Relaxed structures: LaPdGaAl

In LaPdGaAl, one Ga atom in 8 was replaced by Ge, Cd or Tl. All runs used one cell of 32 atoms, in which the atoms and the lattice relaxed.

Ge substituting for Ga in LaPdGaAl (R3m), 1 in 8, relaxed in r2SCAN:
{"group": "R3m", "cell": {"a": 8.545, "c": 32.955}, "sites": [["Al", "3a", 0, 0, 0.1015], ["Al", "3a", 0, 0, 0.6019], ["Al", "9b", 0.167, 0.334, 0.9353], ["Al", "9b", 0.1671, 0.3342, 0.4357], ["Ga", "3a", 0, 0, 0.8946], ["Ga", "9b", 0.1671, 0.3341, 0.2279], ["Ga", "9b", 0.1671, 0.3341, 0.7277], ["Ge", "3a", 0, 0, 0.394], ["La", "3a", 0, 0, 0.4994], ["La", "3a", 0, 0, 0.9998], ["La", "9b", 0.0031, 0.5016, 0.0008], ["La", "9b", 0.1668, 0.3336, 0.8334], ["Pd", "3a", 0, 0, 0.2507], ["Pd", "3a", 0, 0, 0.75], ["Pd", "9b", 0.0002, 0.5001, 0.2518], ["Pd", "9b", 0.1671, 0.3343, 0.0848]]}

Ge substituting for Ga in LaPdGaAl (R3m), 1 in 8, relaxed in PBEsol:
{"group": "R3m", "cell": {"a": 8.501, "c": 32.253}, "sites": [["Al", "3a", 0, 0, 0.3969], ["Al", "3a", 0, 0, 0.8976], ["Al", "9b", 0.0005, 0.5003, 0.3972], ["Al", "9b", 0.0011, 0.5005, 0.8967], ["Ga", "3a", 0, 0, 0.1061], ["Ga", "9b", 0.0008, 0.5004, 0.1061], ["Ga", "9b", 0.0008, 0.5004, 0.6062], ["Ge", "3a", 0, 0, 0.6065], ["La", "3a", 0, 0, 0.0001], ["La", "3a", 0, 0, 0.5004], ["La", "9b", 0.0006, 0.5003, 0.4999], ["La", "9b", 0.1683, 0.3366, 0.3325], ["Pd", "3a", 0, 0, 0.2501], ["Pd", "3a", 0, 0, 0.7495], ["Pd", "9b", 0.0013, 0.5007, 0.2491], ["Pd", "9b", 0.1668, 0.3336, 0.082]]}

Cd substituting for Ga in LaPdGaAl (R3m), 1 in 8, relaxed in r2SCAN:
{"group": "R3m", "cell": {"a": 8.579, "c": 33.102}, "sites": [["Al", "3a", 0, 0, 0.4001], ["Al", "3a", 0, 0, 0.8966], ["Al", "9b", 0.0006, 0.5003, 0.3975], ["Al", "9b", 0.0046, 0.5023, 0.8989], ["Cd", "3a", 0, 0, 0.6084], ["Ga", "3a", 0, 0, 0.1049], ["Ga", "9b", 0.0001, 0.5001, 0.1056], ["Ga", "9b", 0.0016, 0.5008, 0.6049], ["La", "3a", 0, 0, 0.5002], ["La", "3a", 0, 0, 0.9997], ["La", "9b", 0.0005, 0.5002, 0.4995], ["La", "9b", 0.019, 0.5095, 0.0016], ["Pd", "3a", 0, 0, 0.2492], ["Pd", "3a", 0, 0, 0.748], ["Pd", "9b", 0.0015, 0.5008, 0.7492], ["Pd", "9b", 0.1702, 0.3404, 0.5788]]}

Cd substituting for Ga in LaPdGaAl (R3m), 1 in 8, relaxed in PBEsol:
{"group": "R3m", "cell": {"a": 8.537, "c": 32.344}, "sites": [["Al", "3a", 0, 0, 0.3999], ["Al", "3a", 0, 0, 0.8956], ["Al", "9b", 0.0009, 0.5004, 0.3966], ["Al", "9b", 0.0036, 0.5018, 0.8982], ["Cd", "3a", 0, 0, 0.6096], ["Ga", "3a", 0, 0, 0.1052], ["Ga", "9b", 0.0017, 0.5009, 0.6054], ["Ga", "9b", 0.1667, 0.3335, 0.4397], ["La", "3a", 0, 0, 0.5005], ["La", "3a", 0, 0, 0.9996], ["La", "9b", 0.0187, 0.5094, 0.0015], ["La", "9b", 0.1672, 0.3344, 0.8327], ["Pd", "3a", 0, 0, 0.2496], ["Pd", "3a", 0, 0, 0.7485], ["Pd", "9b", 0.0013, 0.5007, 0.7494], ["Pd", "9b", 0.1703, 0.3405, 0.579]]}

Tl substituting for Ga in LaPdGaAl (R3m), 1 in 8, relaxed in r2SCAN:
{"group": "R3m", "cell": {"a": 8.585, "c": 33.152}, "sites": [["Al", "3a", 0, 0, 0.4009], ["Al", "3a", 0, 0, 0.8966], ["Al", "9b", 0.0004, 0.5002, 0.3978], ["Al", "9b", 0.0058, 0.5029, 0.898], ["Ga", "3a", 0, 0, 0.1046], ["Ga", "9b", 0.0001, 0.5001, 0.1056], ["Ga", "9b", 0.0021, 0.5011, 0.6046], ["La", "3a", 0, 0, 0.5008], ["La", "3a", 0, 0, 0.9995], ["La", "9b", 0.0188, 0.5094, 0.0016], ["La", "9b", 0.1669, 0.3339, 0.8326], ["Pd", "3a", 0, 0, 0.2502], ["Pd", "3a", 0, 0, 0.7488], ["Pd", "9b", 0.0011, 0.5006, 0.7488], ["Pd", "9b", 0.17, 0.34, 0.5779], ["Tl", "3a", 0, 0, 0.6136]]}

Tl substituting for Ga in LaPdGaAl (R3m), 1 in 8, relaxed in PBEsol:
{"group": "R3m", "cell": {"a": 8.543, "c": 32.404}, "sites": [["Al", "3a", 0, 0, 0.4008], ["Al", "3a", 0, 0, 0.8954], ["Al", "9b", 0.001, 0.5005, 0.3966], ["Al", "9b", 0.005, 0.5025, 0.8973], ["Ga", "3a", 0, 0, 0.1049], ["Ga", "9b", 0.0022, 0.5011, 0.6051], ["Ga", "9b", 0.1667, 0.3334, 0.4397], ["La", "3a", 0, 0, 0.5009], ["La", "3a", 0, 0, 0.9993], ["La", "9b", 0.0207, 0.5104, 0.0015], ["La", "9b", 0.1672, 0.3343, 0.8325], ["Pd", "3a", 0, 0, 0.2503], ["Pd", "3a", 0, 0, 0.7491], ["Pd", "9b", 0.0012, 0.5006, 0.7492], ["Pd", "9b", 0.1699, 0.3399, 0.5785], ["Tl", "3a", 0, 0, 0.6146]]}
